Relaxed structures from a DFT study of P on Y's site in Y3Al5O12 (Ia-3d)

They can include metastable forms and reference structures, such as a clean host or a free molecule. Learned potentials proposed many of the starting structures, and made any amorphous part.

A periodic cell (Al20O48PY11, charge +2), relaxed in r2SCAN:
80
Lattice="6.0052 6.0052 -6.0052 6.0052 6.0052 6.0052 6.0052 -6.0052 -6.0052" pbc="T T T"
Al 9.085 2.946 -9.032
Al 10.689 -0.121 -8.838
O 9.529 1.178 -8.496
O 13.337 2.352 -8.509
Al 11.987 2.985 -7.459
O 8.464 3.304 -7.271
O 7.785 -0.361 -6.662
O 11.368 1.74 -6.374
O 12.612 4.207 -6.362
O 6.519 -4.229 -6.331
Al 9.019 4.484 -6.07
Al 8.98 -1.522 -6.03
Y 8.968 1.502 -5.989
Y 15.042 4.534 -5.968
Al 11.815 -0.084 -5.92
O 6.548 1.775 -5.696
O 7.788 5.634 -5.683
O 13.811 6.381 -5.424
O 10.118 -0.396 -5.264
O 8.384 -2.644 -4.769
O 14.386 2.643 -4.819
O 9.565 3.4 -4.785
Y 6.067 -2.857 -4.523
Al 5.961 2.983 -4.526
Y 11.981 3.02 -4.515
O 6.36 -0.582 -4.265
O 12.399 0.601 -4.293
O 11.57 5.406 -4.227
O 8.637 1.199 -3.644
O 15.496 4.797 -3.62
O 4.728 2.359 -3.408
O 7.151 3.385 -3.361
O 6.518 6.309 -3.381
O 9.1 7.216 -3.427
O 13.275 8.354 -3.385
Al 8.871 2.963 -3.069
Al 9.056 -2.844 -2.997
Y 4.499 0.024 -2.995
Al 7.482 0.03 -3.028
Y 10.482 0.041 -3.022
Al 10.437 5.977 -3.025
Y 13.561 6.007 -3.039
O 4.879 -2.414 -2.668
O 10.731 2.492 -2.651
O 13.211 3.602 -2.667
P 7.81 6.627 -2.59
O 8.901 5.153 -2.486
O 8.63 -1.167 -2.403
O 2.58 1.179 -2.429
O 6.373 0.601 -1.799
O 11.572 6.595 -1.841
Y 5.997 2.994 -1.513
Al 11.99 3.004 -1.521
O 5.395 5.163 -1.469
Y 12.044 8.99 -1.538
O 8.455 2.666 -1.222
O 3.5 3.307 -1.224
O 9.668 8.715 -1.226
O 7.813 6.577 -0.969
O 4.238 -0.382 -0.647
O 10.291 0.367 -0.566
O 11.376 4.244 -0.419
Y 2.953 1.465 -0.079
Al 11.973 6.022 -0.063
Al 5.995 0 -0.027
Al 9.045 1.504 -0.018
Y 8.963 4.477 0.034
Al 9.066 7.594 -0.025
O 5.359 1.77 0.395
O 6.687 4.237 0.44
O 11.451 10.269 0.358
O 10.142 6.355 0.547
O 9.71 2.613 1.189
Al 6.048 2.962 1.492
O 8.693 4.747 2.366
O 4.796 3.539 2.598
Al 7.524 5.954 2.906
Al 8.992 8.983 2.989
O 6.348 5.333 4.058
Al 6.11 5.912 5.757

A periodic cell (Al20O48PY11), relaxed in r2SCAN:
80
Lattice="6.0052 6.0052 -6.0052 6.0052 6.0052 6.0052 6.0052 -6.0052 -6.0052" pbc="T T T"
O 11.532 0.695 -10.314
Al 10.583 -0.009 -9.027
O 13.266 2.276 -8.532
O 9.385 1.195 -8.425
Al 11.96 2.988 -7.469
O 8.427 3.332 -7.239
O 7.786 -0.41 -6.602
O 6.615 -4.217 -6.43
O 11.395 1.743 -6.37
O 12.607 4.197 -6.376
Al 8.976 -1.56 -5.986
Al 11.852 -0.069 -6
Al 6.014 -0.03 -6.013
Y 8.974 1.476 -6
Al 9.007 4.484 -6.02
Y 15.038 4.531 -5.962
Al 6.027 5.994 -5.972
O 6.589 1.765 -5.674
O 7.799 5.639 -5.573
O 13.787 6.364 -5.395
O 10.161 -0.423 -5.335
O 14.405 2.623 -4.808
O 9.623 3.354 -4.81
O 8.417 -2.733 -4.747
Y 5.975 -3.091 -4.542
Al 6.006 2.983 -4.519
Y 11.994 2.992 -4.511
O 12.409 0.568 -4.294
O 6.378 -0.615 -4.229
O 11.595 5.422 -4.231
O 8.662 1.184 -3.628
O 15.397 4.784 -3.616
O 4.758 2.381 -3.404
O 7.218 3.416 -3.381
O 13.235 8.395 -3.393
O 9.215 7.159 -3.241
Al 9.087 -2.905 -2.983
Y 4.514 -0.01 -3.015
Al 7.499 0.012 -3.017
Y 10.51 0.024 -2.99
Al 8.967 3.003 -3.017
Al 15.01 3.004 -3.016
Y 13.531 6.006 -3.013
Al 15.025 8.979 -3.021
Al 10.499 5.895 -2.942
O 4.829 -2.44 -2.66
O 10.805 2.361 -2.661
O 13.208 3.618 -2.674
P 7.744 6.606 -2.57
O 8.618 -1.223 -2.412
O 2.614 1.2 -2.432
O 9.432 4.688 -2.322
O 6.372 0.591 -1.794
O 11.642 6.577 -1.79
O 5.521 5.356 -1.695
Y 6.018 3.059 -1.558
Al 12.004 2.999 -1.534
Y 12.058 9.034 -1.511
O 8.391 2.596 -1.209
O 3.548 3.342 -1.224
O 9.675 8.723 -1.198
O 7.944 6.534 -0.895
O 4.23 -0.397 -0.639
O 10.21 0.355 -0.642
O 11.416 4.184 -0.361
Y 2.948 1.442 -0.104
Y 9.016 4.466 -0.055
Al 5.99 0.007 -0.016
Al 9.007 1.483 -0.003
Al 9.127 7.574 0.008
O 5.364 1.789 0.366
O 6.649 4.246 0.359
O 11.415 10.219 0.368
O 10.211 6.344 0.59
O 9.594 2.652 1.185
Al 6.032 2.992 1.466
O 8.661 4.77 2.399
O 4.811 3.565 2.608
Al 7.505 5.972 2.969
O 6.351 5.378 4.166

A periodic cell (Al20O48PY11, charge +1, atomic moments summing to 0.8 μB), relaxed in r2SCAN:
80
Lattice="6.0052 6.0052 -6.0052 6.0052 6.0052 6.0052 6.0052 -6.0052 -6.0052" pbc="T T T"
O 11.634 0.711 -10.318
Al 10.612 0.052 -9.077
O 13.141 2.185 -8.486
O 9.411 1.201 -8.42
Al 11.886 3.018 -7.437
O 8.427 3.334 -7.24
O 7.778 -0.41 -6.601
O 6.627 -4.201 -6.444
O 12.599 4.209 -6.374
O 11.372 1.774 -6.323
Al 8.975 -1.557 -5.989
Al 11.894 -0.017 -5.962
Y 8.968 1.485 -5.988
Al 9.007 4.488 -6.02
Y 15.041 4.534 -5.971
Al 6.045 5.998 -5.992
O 6.585 1.767 -5.683
O 7.807 5.647 -5.578
O 10.194 -0.418 -5.414
O 13.785 6.352 -5.381
O 14.421 2.646 -4.801
O 9.612 3.366 -4.798
O 8.418 -2.738 -4.739
Y 5.979 -3.062 -4.558
Al 6.006 2.988 -4.528
Y 11.987 3.022 -4.499
O 12.415 0.584 -4.276
O 6.377 -0.621 -4.231
O 11.562 5.426 -4.213
O 8.669 1.173 -3.628
O 15.453 4.808 -3.597
O 4.77 2.377 -3.407
O 7.216 3.413 -3.384
O 13.24 8.404 -3.404
O 9.063 7.105 -3.194
Al 9.101 -2.907 -2.991
Y 4.516 -0.01 -3.018
Al 7.497 0.005 -3.021
Y 10.514 0.033 -2.984
Al 3.026 3.023 -3.015
Al 8.963 3.006 -3.018
Y 13.525 6.013 -3.005
Al 10.445 5.89 -2.929
O 4.814 -2.416 -2.672
O 10.799 2.388 -2.657
O 13.229 3.636 -2.671
O 8.607 -1.241 -2.417
O 2.627 1.217 -2.428
P 7.628 6.638 -2.422
O 9.345 4.708 -2.3
O 6.379 0.602 -1.793
O 5.859 5.639 -1.834
O 11.61 6.586 -1.798
Y 6.056 2.977 -1.567
Al 12.013 3.014 -1.54
Y 12.063 9.038 -1.517
O 8.385 2.581 -1.202
O 3.617 3.387 -1.231
O 9.653 8.712 -1.217
O 7.934 6.545 -0.843
O 4.232 -0.396 -0.646
O 10.218 0.359 -0.632
O 11.402 4.194 -0.375
Y 2.947 1.446 -0.126
Al 5.98 0.005 -0.003
Al 9.003 1.475 0.004
Y 9.021 4.448 -0.034
Al 12.012 5.982 -0.013
Al 9.156 7.592 0.034
O 6.618 4.259 0.312
O 5.365 1.781 0.372
O 11.415 10.222 0.358
O 10.21 6.338 0.597
O 9.607 2.635 1.191
Al 6.034 3.002 1.452
O 8.651 4.777 2.385
O 4.808 3.556 2.597
Al 9.015 2.984 2.985
Al 7.514 5.986 2.981
O 6.353 5.387 4.167

A periodic cell (Al20O48PY11, charge +2), relaxed in r2SCAN:
80
Lattice="6.0052 6.0052 -6.0052 6.0052 6.0052 6.0052 6.0052 -6.0052 -6.0052" pbc="T T T"
O 12.087 0.359 -10.025
Al 10.582 -0.057 -8.886
O 13.236 2.637 -8.647
O 9.452 1.222 -8.471
Al 12 3.041 -7.505
O 8.416 3.335 -7.266
O 7.802 -0.318 -6.637
O 6.594 -4.283 -6.357
O 11.384 1.804 -6.403
O 12.576 4.256 -6.345
Al 9.137 4.412 -6.119
Al 8.995 -1.483 -6.008
Y 9.028 1.506 -6.027
Y 14.96 4.541 -6.005
O 6.611 1.847 -5.646
O 7.704 5.474 -5.564
O 10.187 -0.358 -5.353
O 13.75 6.406 -5.398
O 8.457 -2.689 -4.794
O 14.455 2.675 -4.804
O 9.619 3.413 -4.765
Al 5.931 3.068 -4.597
Y 6.053 -2.91 -4.473
Y 12.059 2.977 -4.537
O 12.374 0.644 -4.268
O 6.426 -0.558 -4.218
O 11.552 5.468 -4.224
P 7.442 5.609 -4.011
O 8.593 1.336 -3.616
O 7.205 4.136 -3.565
O 15.439 4.834 -3.642
O 8.676 6.408 -3.598
O 4.874 2.494 -3.356
O 13.214 8.394 -3.375
Y 4.521 0.015 -3.054
Y 10.509 0.015 -3.118
Al 7.481 0.12 -2.975
Al 15.028 3.061 -3.043
Y 13.504 6.036 -3.041
Al 8.894 -2.76 -2.93
Al 9.213 2.935 -2.918
Al 10.413 5.823 -2.935
O 13.228 3.64 -2.659
O 4.782 -2.351 -2.64
O 10.898 2.269 -2.628
O 2.633 1.244 -2.457
O 8.65 -1.054 -2.37
O 9.603 4.521 -2.205
O 6.321 0.647 -1.772
O 11.552 6.626 -1.821
O 5.557 5.282 -1.651
Al 12.043 3.011 -1.494
Y 11.97 8.956 -1.549
Y 5.993 3.062 -1.434
O 8.315 2.604 -1.262
O 9.561 8.658 -1.268
O 3.55 3.387 -1.242
O 4.17 -0.321 -0.637
O 10.19 0.413 -0.576
O 7.806 6.36 -0.486
Al 11.906 -0.009 -0.301
O 11.524 4.223 -0.333
Y 2.976 1.548 -0.177
Al 5.961 0.03 0.006
Al 8.954 1.535 0.002
Y 8.979 4.53 -0.021
Al 6.054 6.015 -0.04
Al 12.013 6.023 -0.007
Al 9.003 7.514 -0.028
O 11.377 10.284 0.273
O 5.287 1.808 0.381
O 6.61 4.197 0.436
O 10.257 6.411 0.601
O 9.661 2.618 1.194
Al 5.968 2.982 1.514
O 8.663 4.795 2.378
O 4.703 3.519 2.628
Al 7.524 6.02 2.894
Al 9.032 3.004 2.961
O 6.362 5.385 4.081

A periodic cell (Al20O48PY11, charge +1, atomic moments summing to 0.7 μB), relaxed in r2SCAN:
80
Lattice="6.0052 6.0052 -6.0052 6.0052 6.0052 6.0052 6.0052 -6.0052 -6.0052" pbc="T T T"
O 11.978 0.189 -10.125
Al 9.056 2.968 -9.006
Al 10.62 -0.096 -8.915
O 13.237 2.564 -8.643
O 9.483 1.18 -8.43
Al 12.033 2.995 -7.489
O 8.442 3.343 -7.217
O 7.805 -0.36 -6.642
O 11.435 1.768 -6.369
O 6.62 -4.285 -6.286
O 12.611 4.218 -6.337
Al 9.026 -1.49 -6.019
Y 9.056 1.464 -6.037
Al 9.169 4.406 -6.036
Y 14.984 4.505 -6.03
Al 12.03 6.007 -5.995
O 6.612 1.773 -5.65
O 10.234 -0.372 -5.376
O 13.804 6.395 -5.413
O 7.934 5.453 -5.183
O 8.404 -2.587 -4.809
O 14.452 2.653 -4.775
O 9.675 3.283 -4.795
Al 5.884 2.953 -4.586
Y 12.076 2.962 -4.494
Y 6.086 -2.928 -4.447
O 6.4 -0.608 -4.221
O 12.372 0.602 -4.169
O 11.628 5.4 -4.211
O 9.404 7.31 -3.718
O 8.621 1.24 -3.593
O 15.436 4.778 -3.591
P 7.525 5.376 -3.613
O 7.119 3.806 -3.539
O 4.825 2.386 -3.337
O 13.255 8.353 -3.344
Al 10.438 6.079 -3.079
Y 4.528 -0.004 -2.987
Al 7.518 -0.009 -2.988
Y 10.524 -0.043 -3.027
Al 9.122 2.918 -3.014
Al 3.023 2.995 -2.985
Y 13.534 5.979 -3.013
Al 8.988 8.986 -2.997
O 9.081 4.869 -2.793
O 4.796 -2.386 -2.605
O 10.832 2.421 -2.596
O 13.258 3.577 -2.599
O 8.684 -1.184 -2.381
O 2.657 1.205 -2.385
O 6.392 0.602 -1.779
O 11.577 6.563 -1.805
O 5.651 5.269 -1.68
Al 12.058 2.972 -1.45
Y 12.003 8.956 -1.527
Y 6.006 3.032 -1.445
O 8.432 2.704 -1.266
O 3.624 3.349 -1.195
O 9.625 8.628 -1.213
O 4.221 -0.35 -0.597
O 10.229 0.392 -0.564
O 11.398 4.211 -0.384
O 7.82 6.35 -0.419
Al 11.936 -0.029 -0.066
Al 9.002 1.537 -0.012
Al 6.065 5.992 -0.005
Al 12.004 5.989 -0.016
Al 9.023 7.504 0.008
Y 3.043 1.543 0.051
Y 8.966 4.539 0.089
O 11.383 10.2 0.295
O 5.423 1.792 0.367
O 6.652 4.18 0.435
O 10.257 6.384 0.633
O 9.662 2.602 1.226
Al 6.027 2.972 1.534
O 8.655 4.77 2.412
O 4.819 3.617 2.65
Al 7.534 6.001 3.01
O 6.43 5.4 4.26

A periodic cell (Al20O48PY11, charge +1, atomic moments summing to 0.8 μB), relaxed in r2SCAN:
80
Lattice="6.0052 6.0052 -6.0052 6.0052 6.0052 6.0052 6.0052 -6.0052 -6.0052" pbc="T T T"
O 11.848 0.233 -10.152
Al 14.976 2.972 -9
Al 10.52 -0.054 -8.915
O 13.207 2.555 -8.652
O 9.431 1.212 -8.404
Al 12.007 3.013 -7.493
O 8.405 3.375 -7.194
O 7.791 -0.346 -6.629
O 11.418 1.781 -6.375
O 6.599 -4.272 -6.273
O 12.581 4.228 -6.335
Al 9.012 -1.479 -6.029
Y 9.023 1.494 -6.016
Al 9.06 4.451 -5.966
Y 14.955 4.506 -6.036
Al 11.984 6.001 -5.965
O 6.604 1.787 -5.649
O 10.256 -0.358 -5.478
O 13.78 6.385 -5.386
O 7.781 5.501 -5.162
O 8.395 -2.567 -4.806
O 14.436 2.668 -4.767
O 9.626 3.325 -4.751
Al 5.847 2.948 -4.598
Y 12.049 2.982 -4.486
Y 6.056 -2.886 -4.45
O 6.383 -0.587 -4.212
O 12.347 0.612 -4.179
O 11.599 5.397 -4.188
O 9.418 7.309 -3.696
O 8.609 1.259 -3.583
O 15.402 4.785 -3.566
O 7.041 3.837 -3.54
P 7.167 5.44 -3.549
O 13.232 8.393 -3.36
O 4.797 2.376 -3.343
Al 3.013 -2.991 -3.006
Y 4.489 -0.009 -2.992
Al 7.496 0.01 -2.978
Y 10.501 -0.028 -3.032
Al 3 2.998 -2.975
Al 9.151 2.961 -2.956
Al 10.388 6.035 -3.018
Y 13.475 5.995 -3.005
O 4.768 -2.368 -2.607
O 10.841 2.369 -2.582
O 13.242 3.587 -2.591
O 9.255 4.766 -2.474
O 8.655 -1.178 -2.378
O 2.629 1.216 -2.378
O 5.851 5.353 -1.902
O 6.35 0.597 -1.765
O 11.584 6.594 -1.797
Y 6.006 2.958 -1.462
Y 11.976 8.96 -1.537
Al 12.048 2.972 -1.446
O 8.376 2.633 -1.253
O 3.644 3.373 -1.2
O 9.604 8.638 -1.214
O 4.162 -0.347 -0.554
O 10.205 0.387 -0.558
O 11.415 4.218 -0.374
O 7.812 6.379 -0.401
Al 11.931 -0.025 -0.102
Al 8.979 1.525 0.014
Y 8.98 4.547 -0.032
Al 6.083 6.029 0.003
Al 11.996 6.005 -0.014
Al 9.021 7.519 0.022
Y 3.018 1.54 0.093
O 11.349 10.205 0.294
O 5.412 1.794 0.372
O 6.599 4.202 0.365
O 10.253 6.393 0.627
O 9.645 2.617 1.224
Al 6.004 3.007 1.515
O 8.625 4.788 2.395
O 4.796 3.648 2.635
Al 7.512 6.014 2.998
O 6.399 5.406 4.236

A periodic cell (Al20O48PY11), relaxed in r2SCAN:
80
Lattice="6.0052 6.0052 -6.0052 6.0052 6.0052 6.0052 6.0052 -6.0052 -6.0052" pbc="T T T"
O 11.527 0.686 -10.322
Al 10.606 -0.007 -9.024
Al 9.021 2.974 -9.002
O 13.253 2.506 -8.591
O 9.397 1.191 -8.406
Al 11.997 3.019 -7.495
O 8.413 3.341 -7.232
O 7.79 -0.402 -6.601
O 6.61 -4.203 -6.432
O 11.416 1.764 -6.383
O 12.599 4.229 -6.354
Al 8.992 -1.547 -5.998
Al 6.016 -0.024 -5.994
Al 11.867 -0.045 -6.022
Y 8.983 1.487 -6.01
Al 9.003 4.498 -6.027
Y 15.035 4.537 -5.98
Al 6.018 6.007 -5.971
O 6.592 1.772 -5.665
O 7.794 5.645 -5.564
O 13.798 6.388 -5.403
O 10.173 -0.401 -5.35
O 8.433 -2.714 -4.779
O 14.396 2.619 -4.819
O 9.602 3.378 -4.796
Y 6.016 -3.112 -4.484
Al 5.996 2.987 -4.517
Y 12.004 3 -4.523
O 12.409 0.588 -4.292
O 6.378 -0.606 -4.219
O 11.625 5.415 -4.222
O 8.664 1.187 -3.631
O 15.404 4.788 -3.618
O 4.757 2.385 -3.399
O 7.211 3.421 -3.371
O 13.227 8.399 -3.379
O 9.24 7.128 -3.28
Al 8.982 -2.922 -2.964
Y 4.518 -0.009 -2.996
Al 7.504 0.012 -3.01
Y 10.51 0.005 -2.998
Al 8.939 2.959 -3.04
Al 15.012 3.005 -3.021
Al 10.575 5.968 -2.967
Y 13.566 6.005 -3.011
O 10.765 2.475 -2.657
O 13.214 3.616 -2.667
O 4.783 -2.409 -2.635
P 7.984 6.181 -2.602
O 8.653 -1.178 -2.396
O 2.618 1.204 -2.428
O 9.235 4.917 -2.398
O 6.382 0.613 -1.791
O 11.664 6.588 -1.773
O 5.533 5.33 -1.697
Al 12 3.025 -1.518
Y 5.996 3.06 -1.539
Y 12.034 9.04 -1.506
O 8.437 2.664 -1.211
O 3.562 3.346 -1.232
O 9.669 8.711 -1.198
O 7.97 6.454 -0.921
O 10.216 0.375 -0.66
O 4.23 -0.377 -0.624
O 11.371 4.215 -0.376
Y 2.938 1.461 -0.093
Al 6.001 0.018 -0.016
Al 9.022 1.502 -0.012
Al 9.101 7.562 -0.014
Y 9.01 4.466 0.08
O 5.367 1.791 0.38
O 6.641 4.25 0.381
O 11.41 10.224 0.367
O 10.204 6.357 0.607
O 9.587 2.64 1.214
Al 6.011 3 1.489
O 8.646 4.779 2.396
O 4.773 3.555 2.621
Al 7.5 5.99 2.974
O 6.349 5.387 4.165

A periodic cell (Al40O96PY23, charge +2), relaxed in r2SCAN:
160
Lattice="0 0 -12.0104 0 12.0104 0 12.0104 0 0" pbc="T T T"
Al 5.983 0.009 -12.001
Al 8.98 1.513 -11.989
Al 3.032 4.5 -11.985
Y 9.029 4.499 -11.995
Al 0.017 6.015 -11.995
Al 6.026 5.989 -12.007
Al 9.028 7.497 -12.008
O 11.394 10.282 -11.721
O 5.31 1.774 -11.606
O 6.599 4.194 -11.625
O 0.625 7.844 -11.615
O 1.715 11.482 -11.57
O 7.762 0.375 -11.399
O 4.23 5.631 -11.364
O 10.255 6.386 -11.385
O 9.689 2.591 -10.786
O 2.481 3.291 -10.785
O 8.447 8.653 -10.796
O 3.626 9.402 -10.77
Al 11.947 9.073 -10.584
Al 5.985 2.982 -10.498
Y 0.062 3.096 -10.465
Y 6.082 8.969 -10.518
O 0.422 5.424 -10.213
O 6.418 6.601 -10.241
O 5.565 11.424 -10.232
O 0.087 0.363 -10.022
P 1.448 11.609 -10.01
O 2.688 0.406 -9.608
O 8.662 4.775 -9.629
O 2.622 7.321 -9.613
O 1.206 10.134 -9.571
O 9.451 10.822 -9.635
O 7.231 2.392 -9.383
O 4.734 3.523 -9.367
O 10.894 8.485 -9.351
Y 7.507 0.025 -9.026
Al 9.04 3 -9.009
Y 4.565 6.017 -8.994
Al 7.542 5.995 -9.018
Y 10.525 5.996 -8.983
Al 1.502 6.107 -8.984
Al 9.04 9.034 -9.001
Al 2.916 3.236 -8.916
Al 3.229 8.925 -8.915
Al 4.425 11.809 -8.945
Al 10.588 11.94 -8.869
O 7.251 9.647 -8.665
O 1.24 2.636 -8.645
O 10.804 3.637 -8.641
O 4.92 8.289 -8.636
O 9.46 1.212 -8.452
O 2.669 4.939 -8.378
O 8.678 7.228 -8.442
O 3.583 10.524 -8.22
O 5.548 0.61 -7.843
O 6.393 5.384 -7.813
O 0.348 6.635 -7.778
O 11.586 11.283 -7.654
Al 0.007 3.039 -7.488
Y 6.004 2.986 -7.502
Al 6.08 9.013 -7.493
Y 12.001 9.055 -7.42
O 3.566 2.644 -7.26
O 2.339 8.583 -7.271
O 8.422 3.359 -7.231
O 9.584 9.364 -7.215
O 7.799 11.671 -6.657
O 10.226 5.633 -6.605
O 4.237 6.391 -6.601
O 1.796 0.357 -6.475
O 11.399 1.801 -6.394
O 6.652 7.775 -6.375
O 0.61 4.241 -6.343
O 5.495 10.213 -6.346
Al 0.045 0.013 -6.03
Al 2.998 1.504 -6.017
Y 9.023 1.508 -6.008
Y 3.013 4.526 -5.964
Al 9.015 4.494 -6.004
Al -0.001 6.009 -5.988
Al 6.019 6 -6.001
Al 2.996 7.508 -6.01
Y 9.007 7.498 -5.99
Y 2.974 10.531 -6.031
Al 8.989 10.516 -6.01
Al 6.01 12.007 -6.012
O 6.611 1.786 -5.655
O 5.397 4.209 -5.643
O 11.396 7.803 -5.632
O 0.632 10.208 -5.569
O 4.245 0.382 -5.411
O 7.795 5.617 -5.398
O 1.791 6.381 -5.387
O 10.198 11.645 -5.375
O 2.423 2.65 -4.788
O 9.62 3.368 -4.78
O 3.603 8.645 -4.808
O 8.4 9.383 -4.783
Al 6.013 2.997 -4.507
Y 12.008 3.001 -4.502
Al 0 8.992 -4.483
Y 6.014 8.998 -4.504
O 0.341 0.645 -4.235
O 11.648 5.413 -4.197
O 5.65 6.604 -4.213
O 6.391 11.419 -4.212
O 8.626 1.221 -3.598
O 3.38 4.794 -3.604
O 9.381 7.212 -3.598
O 2.657 10.797 -3.602
O 4.796 2.4 -3.365
O 7.224 3.603 -3.367
O 1.216 8.381 -3.362
O 10.784 9.595 -3.368
Al 1.508 0.009 -3.094
Y 4.52 0.006 -3.067
Y 10.477 11.99 -3.116
Al 7.5 0.007 -2.982
Al 3.01 3.019 -3.033
Al 9.014 3 -2.995
Y 1.511 5.996 -3.002
Al 4.52 6.004 -2.999
Y 7.518 5.994 -3.005
Al 10.513 6 -2.984
Al 3.015 8.994 -3.032
Al 9.001 8.998 -3.003
O 10.791 2.379 -2.612
O 1.219 3.593 -2.609
O 7.231 8.393 -2.62
O 4.792 9.612 -2.622
O 2.615 1.222 -2.408
O 9.39 4.78 -2.374
O 3.382 7.212 -2.397
O 8.631 10.796 -2.38
O 0.364 11.39 -1.898
O 6.361 0.611 -1.768
O 5.642 5.392 -1.773
O 11.655 6.611 -1.763
Y 6.027 3.003 -1.504
Al 11.998 2.995 -1.491
Al 6.011 8.994 -1.506
Y 11.999 8.955 -1.545
O 8.39 2.641 -1.193
O 3.604 3.384 -1.224
O 9.626 8.632 -1.21
O 2.412 9.336 -1.239
O 10.191 0.383 -0.584
O 1.809 5.635 -0.563
O 7.813 6.359 -0.591
O 4.191 11.675 -0.629
O 5.402 7.785 -0.363
O 6.586 10.222 -0.358
O 0.569 1.727 -0.335
O 11.444 4.22 -0.348
Al 11.91 11.996 -0.288
Y 2.999 1.54 -0.171
Al 3.146 10.41 -0.105
Y 3.025 7.482 -0.004
Y 8.965 10.507 -0.035

A periodic cell (Al40O96PY23), relaxed in r2SCAN:
160
Lattice="0 0 -12.0104 0 12.0104 0 12.0104 0 0" pbc="T T T"
Al 0.005 0 -11.975
Al 5.985 0.001 -11.996
Al 9.006 1.501 -12.007
Al 3.001 4.473 -11.979
Al 6.001 5.998 -12.005
Y 2.994 7.498 -11.998
Y 9.017 10.516 -11.996
O 0.591 7.777 -11.672
O 5.345 1.779 -11.602
O 6.614 4.205 -11.639
O 11.396 10.22 -11.648
O 1.781 11.658 -11.573
O 7.777 0.379 -11.396
O 4.22 5.61 -11.393
O 10.218 6.375 -11.411
O 9.582 2.662 -10.804
O 8.388 8.641 -10.798
O 3.619 9.377 -10.8
O 2.432 3.3 -10.743
Y 11.967 2.942 -10.549
Al 6.019 2.99 -10.508
Y 5.992 9.006 -10.505
Al 12.004 8.991 -10.524
O 11.523 0.715 -10.312
O 0.373 5.396 -10.231
O 6.378 6.598 -10.219
O 5.595 11.434 -10.207
O 8.652 4.791 -9.596
O 2.672 7.191 -9.631
O 9.388 10.809 -9.612
O 7.225 2.401 -9.366
O 4.811 3.594 -9.373
O 10.764 8.404 -9.393
O 1.217 9.421 -9.388
O 3.215 1.171 -9.234
Y 7.531 0.01 -9.01
Al 10.58 0.011 -9.02
Al 9.015 2.996 -9.011
Al 3.082 3.122 -8.975
Al 1.496 6.03 -9.024
Y 4.517 6.046 -8.998
Al 7.515 6.005 -9.002
Y 10.516 6.037 -9.019
Al 2.969 9.022 -9.013
Al 9.002 9.022 -9.01
Al 4.496 11.912 -8.922
O 10.827 3.589 -8.654
P 1.738 0.625 -8.564
O 4.799 8.374 -8.634
O 7.206 9.631 -8.645
O 1.252 2.303 -8.529
O 9.388 1.222 -8.403
O 2.617 4.803 -8.402
O 8.631 7.226 -8.399
O 3.432 10.702 -8.311
O 5.63 0.612 -7.772
O 6.382 5.4 -7.783
O 0.37 6.602 -7.8
O 11.52 11.39 -7.684
Y 0.018 9.096 -7.563
Y 6.047 3.035 -7.493
Al 11.959 3.012 -7.465
Al 6.006 9.005 -7.505
O 3.676 2.742 -7.189
O 8.418 3.381 -7.215
O 2.387 8.618 -7.199
O 9.573 9.375 -7.216
O 1.964 0.555 -6.898
O 10.232 5.64 -6.615
O 4.223 6.38 -6.596
O 7.782 11.654 -6.609
O 11.397 1.772 -6.361
O 0.609 4.213 -6.375
O 6.611 7.792 -6.371
O 5.424 10.221 -6.356
Y 8.978 1.507 -5.998
Al 3.135 1.587 -5.987
Y 3.016 4.548 -5.963
Al 9.016 4.518 -6
Al 0.003 6.035 -6.019
Al 6.018 6.016 -5.992
Al 3.003 7.511 -5.993
Y 9.023 7.518 -6.011
Y 3.02 10.484 -6.045
Al 8.973 10.503 -6.005
Al 6.015 12.008 -5.997
Al 11.84 11.967 -5.982
O 11.423 7.827 -5.662
O 6.605 1.802 -5.629
O 5.419 4.238 -5.611
O 0.642 10.289 -5.633
O 4.214 0.361 -5.392
O 7.801 5.644 -5.393
O 1.789 6.379 -5.389
O 10.149 11.638 -5.33
O 2.411 2.639 -4.793
O 9.613 3.376 -4.792
O 3.618 8.652 -4.794
O 8.382 9.373 -4.784
Al 6.014 3.018 -4.488
Y 12.009 3.013 -4.5
Al 0.014 9.033 -4.524
Y 6.014 9.004 -4.494
O 0.392 0.6 -4.28
O 11.64 5.411 -4.233
O 5.64 6.617 -4.204
O 6.372 11.422 -4.206
O 8.621 1.235 -3.598
O 3.375 4.793 -3.606
O 9.377 7.226 -3.609
O 2.642 10.795 -3.608
O 4.787 2.402 -3.373
O 7.22 3.619 -3.355
O 1.219 8.412 -3.39
O 10.794 9.614 -3.39
Al 7.502 0.014 -2.987
Y 10.494 0.005 -2.979
Al 3.003 3.011 -3
Al 9.002 3.008 -2.998
Y 1.497 6.016 -2.999
Al 4.508 6.006 -2.992
Y 7.51 6.013 -2.992
Al 10.51 6.011 -3.013
Al 3.004 9.008 -3.001
Al 9.008 9.013 -3.002
Al 1.49 11.998 -3.026
Y 4.503 11.992 -2.988
O 10.796 2.404 -2.651
O 1.211 3.619 -2.653
O 7.222 8.403 -2.619
O 4.794 9.61 -2.63
O 2.62 1.216 -2.42
O 9.381 4.795 -2.402
O 3.367 7.215 -2.403
O 8.631 10.8 -2.398
O 6.368 0.619 -1.771
O 5.633 5.39 -1.78
O 11.647 6.595 -1.797
O 0.337 11.404 -1.83
Y 5.999 2.994 -1.49
Al 12.002 3.023 -1.522
Y 0.003 9.022 -1.51
Al 6.003 9.006 -1.489
O 8.401 2.637 -1.213
O 3.585 3.365 -1.216
O 9.613 8.643 -1.217
O 2.403 9.353 -1.222
O 10.203 0.372 -0.639
O 1.789 5.602 -0.589
O 7.787 6.375 -0.602
O 4.221 11.634 -0.618
O 0.609 1.812 -0.413
O 11.39 4.209 -0.367
O 5.396 7.782 -0.365
O 6.597 10.228 -0.355
Y 2.929 1.454 -0.084
Y 9.002 4.51 -0.003
Al 12.008 6 -0.002
Al 9.003 7.513 -0.001
Al 2.991 10.5 -0.005
